Relaxed structures: MgCu2SiS4

In MgCu2SiS4, one S atom in 16 (site 2 of 3) was replaced by Cl, As or Se. All runs used one cell of 32 atoms, in which the atoms and the lattice relaxed.

Cl substituting for S (site 2 of 3) in MgCu2SiS4 (Pmn21), 1 in 16, spin-polarized, relaxed in r2SCAN:
32
Lattice="0 6.4261 6.328 0 -6.3832 6.2821 7.5083 0.0214 6.3051" pbc="T T T"
Cu 2.106 1.066 2.948
Mg 0 -2.14 3.311
Cl 0 2.028 3.643
S 2.076 -0.977 4.005
Si 0 -4.321 6.295
Cu 5.659 -1.168 6.313
Cu 1.91 -1.046 6.305
Mg 3.703 2.245 6.387
Si 0 2.096 6.574
S 0 -2.249 6.866
S 1.748 -5.36 6.996
S 5.76 1.045 7.019
S 0 4.166 7.186
S 1.748 1.045 7.281
S 3.752 -1.935 7.372
Mg 0 -2.093 9.309
Cu 5.402 1.087 9.253
Si 3.742 -2.028 9.522
Si 3.766 4.376 9.545
Cu 1.928 1.12 9.563
S 3.735 -4.065 10.191
S 3.773 2.34 10.214
S 2 -1.062 10.321
S 5.432 -0.955 10.31
S 5.508 5.343 10.344
S 0 1.997 10.482
Cu 1.85 -1.146 12.619
Cu 5.598 -1.025 12.61
Mg 3.805 2.267 12.693
S 5.761 1.066 13.586
S 3.756 -1.914 13.677
Cu 5.58 1.141 15.868

Cl substituting for S (site 2 of 3) in MgCu2SiS4 (Pmn21), 1 in 16, spin-polarized, relaxed in PBEsol:
32
Lattice="0 6.3659 6.2799 0 -6.3255 6.2364 7.4854 0.0202 6.2582" pbc="T T T"
Cu 2.071 1.068 2.939
Mg 0 -2.129 3.274
Cl 0 2.019 3.635
S 2.058 -0.95 3.99
Si 0 -4.291 6.255
Cu 5.642 -1.169 6.272
Cu 1.906 -1.044 6.264
Mg 3.688 2.218 6.34
Si 0 2.054 6.476
S 0 -2.206 6.791
S 1.746 -5.333 6.96
S 5.739 1.013 6.982
S 0 4.133 7.101
S 1.742 1.014 7.243
S 3.742 -1.895 7.298
Mg 0 -2.035 9.226
Cu 5.414 1.088 9.197
Si 3.737 -2.004 9.451
Cu 1.921 1.112 9.498
Si 3.748 4.342 9.472
S 3.725 -4.052 10.1
S 3.761 2.294 10.122
S 5.427 -0.929 10.248
S 1.998 -1.037 10.265
S 5.488 5.309 10.286
S 0 1.947 10.389
Cu 1.843 -1.149 12.53
Cu 5.579 -1.024 12.522
Mg 3.798 2.238 12.599
S 5.743 1.034 13.501
S 3.743 -1.875 13.556
Cu 5.565 1.132 15.756

As substituting for S (site 2 of 3) in MgCu2SiS4 (Pmn21), 1 in 16, relaxed in r2SCAN:
32
Lattice="0 6.4437 6.2251 0 -6.4345 6.2156 7.5283 0.0046 6.2204" pbc="T T T"
Cu 1.97 1.085 3.042
Mg 0 -2.177 3.202
S 2.076 -1.055 3.937
As 0 1.918 4.002
Cu 5.688 -1.159 6.223
Cu 1.892 -1.097 6.226
Si 0 -4.346 6.255
Si 0 2.073 6.273
Mg 3.731 2.224 6.288
S 0 -2.287 6.848
S 1.735 -5.4 6.969
S 5.794 1.039 6.974
S 0 4.123 6.98
S 1.728 1.046 7.089
S 3.766 -1.966 7.232
Mg 0 -2.146 9.324
Cu 5.558 1.09 9.262
Si 3.74 -2.066 9.375
Cu 1.919 1.16 9.368
Si 3.789 4.373 9.38
S 3.735 -4.118 10.026
S 3.793 2.321 10.031
S 5.452 -1.051 10.157
S 2.043 -1.02 10.158
S 5.485 5.419 10.163
S 0 1.987 10.333
Cu 1.84 -1.155 12.443
Cu 5.636 -1.093 12.447
Mg 3.798 2.229 12.509
S 5.801 1.051 13.309
S 3.763 -1.961 13.453
Cu 5.609 1.164 15.589

As substituting for S (site 2 of 3) in MgCu2SiS4 (Pmn21), 1 in 16, relaxed in PBEsol:
32
Lattice="0 6.3898 6.1936 0 -6.3706 6.1737 7.4999 0.0096 6.1836" pbc="T T T"
Cu 1.981 1.078 3.004
Mg 0 -2.141 3.186
S 2.067 -1.014 3.928
As 0 1.868 3.962
Si 0 -4.303 6.214
Cu 5.665 -1.154 6.187
Cu 1.885 -1.086 6.191
Si 0 2.053 6.235
Mg 3.712 2.211 6.256
S 0 -2.235 6.789
S 1.733 -5.367 6.929
S 5.767 1.014 6.939
S 0 4.11 6.932
S 1.722 1.023 7.066
S 3.752 -1.915 7.174
Cu 5.519 1.088 9.187
Mg 0 -2.122 9.265
Si 3.726 -2.034 9.321
Cu 1.909 1.157 9.319
Si 3.774 4.347 9.331
S 3.725 -4.094 9.955
S 3.775 2.287 9.965
S 2.029 -0.989 10.115
S 5.433 -1.005 10.112
S 5.471 5.392 10.125
S 0 1.96 10.257
Cu 1.835 -1.144 12.371
Cu 5.615 -1.076 12.375
Mg 3.788 2.221 12.44
S 5.778 1.033 13.249
S 3.748 -1.905 13.358
Cu 5.591 1.167 15.503

Se substituting for S (site 2 of 3) in MgCu2SiS4 (Pmn21), 1 in 16, relaxed in r2SCAN:
32
Lattice="0 6.428 6.2088 0 -6.4082 6.1883 7.57 0.0099 6.1986" pbc="T T T"
Cu 2.02 1.099 3.036
Mg 0 -2.185 3.189
S 2.073 -1.037 3.908
Se 0 1.959 4.042
Si 0 -4.344 6.232
Cu 1.89 -1.11 6.192
Cu 5.696 -1.141 6.199
Si 0 2.086 6.309
Mg 3.775 2.219 6.266
S 0 -2.284 6.84
S 0 4.136 6.933
S 1.736 -5.372 6.967
S 1.731 1.049 7.038
S 5.834 1.046 6.977
S 3.782 -1.948 7.199
Cu 5.55 1.109 9.234
Mg 0 -2.092 9.296
Si 3.781 -2.058 9.344
Cu 1.904 1.144 9.314
Si 3.789 4.36 9.354
S 3.803 -4.1 9.987
S 3.767 2.318 9.997
S 2.066 -1.026 10.117
S 5.497 -1.027 10.106
S 5.504 5.392 10.127
S 0 1.974 10.299
Cu 1.874 -1.131 12.398
Cu 5.68 -1.101 12.391
Mg 3.795 2.229 12.465
S 5.839 1.059 13.237
S 3.788 -1.938 13.398
Cu 5.666 1.153 15.513

Se substituting for S (site 2 of 3) in MgCu2SiS4 (Pmn21), 1 in 16, relaxed in PBEsol:
32
Lattice="0 6.3711 6.1721 0 -6.345 6.145 7.5477 0.0131 6.1585" pbc="T T T"
Cu 2.014 1.097 3.016
Mg 0 -2.162 3.172
S 2.064 -1.007 3.895
Se 0 1.926 3.998
Si 0 -4.306 6.191
Cu 1.884 -1.104 6.154
Cu 5.679 -1.137 6.162
Mg 3.762 2.202 6.229
Si 0 2.068 6.269
S 0 -2.236 6.775
S 1.736 -5.339 6.93
S 5.812 1.019 6.943
S 0 4.126 6.88
S 1.728 1.023 7.006
S 3.771 -1.9 7.136
Mg 0 -2.054 9.229
Cu 5.533 1.11 9.174
Si 3.771 -2.03 9.284
Cu 1.896 1.143 9.255
Si 3.777 4.328 9.298
S 3.795 -4.081 9.908
S 3.753 2.277 9.921
S 2.058 -0.994 10.067
S 5.483 -0.994 10.054
S 5.489 5.364 10.081
S 0 1.934 10.217
Cu 1.869 -1.124 12.32
Cu 5.663 -1.091 12.312
Mg 3.786 2.215 12.387
S 5.82 1.036 13.164
S 3.777 -1.886 13.294
Cu 5.652 1.156 15.414
